Relaxed structures: H2TiWO6

In H2TiWO6, every Ti atom was replaced by Zr, Sn or Hf. Each began in the structure of H2TiWO6, and the atoms and the lattice relaxed within its symmetry.

H2HfWO6 (R-3), held on the lattice of H2TiWO6, relaxed in PBEsol (VASP):
{"group": "R-3", "cell": {"a": 4.583, "c": 13.93}, "sites": [["H", "6c", 0, 0, 0.2544], ["Hf", "3b", 0, 0, 0.5], ["O", "18f", 0.0161, 0.7024, 0.7466], ["W", "3a", 0, 0, 0]]}
